CoRhAl4 (Cmmm)

CoRhAl4 was derived from RuAl2 (I4/mmm) by replacing 50% of the Ru by Rh in an ordered pattern, then replacing Ru by Co.

Method
We optimised the atoms and lattice with plane-wave r2SCAN in VASP, keeping the symmetry. For comparison we relaxed it with the machine-learned potential PET-OMat-S.

Computing times, on virtual CPUs of a shared Intel Xeon server
Method | k-points | One run
r2SCAN (VASP) | 10×10×9 | 4.3 min on 4 CPUs
mBEEF (VASP) | 10×10×9 | 6 min on 2 CPUs
PET-OMat-S | n/a | under 1 s on 1 CPU
One run is the wall time to compute the 6-atom cell from scratch, at fixed geometry with those k-points, plus any analysis of its bands, orbitals and charges, which differs between methods.

A machine-learned potential finds that this structure, once disturbed, distorts and gains at least 10 meV per atom. The properties listed below are for a state with no moment on Co. The density of states is a broadened average over interpolated bands, and can be 20% or more from the value at the Fermi level itself.

Structure
The crystal is orthorhombic (Cmmm). Its primitive cell in extended XYZ format, in Å:
6
Lattice="-1.5524 1.5524 -4.1393 -1.5524 1.5524 4.1393 3.1024 3.1024 0" pbc="T T T"
Al -0.001 3.104 2.83
Al -1.552 1.552 -1.296
Al -0.001 3.104 -2.83
Al -1.552 1.552 1.296
Rh 0 0 0
Co -0.001 3.104 0

Stability
At 0 K, PET-OMat-S finds it unstable against strain.

Properties
Property | r2SCAN | PET-OMat-S
Formation energy (eV/atom) | −0.598 | −0.574
Volume per atom (Å³) | 13.29 | 13.73
Density of states at E_F (states/eV per atom) | 0.40 | n/a

It has no band gap in r2SCAN, and the states at the Fermi level are mainly Co d and Rh d. RPA@r2SCAN in the program VASP has no result, as it didn't converge within the allowed steps.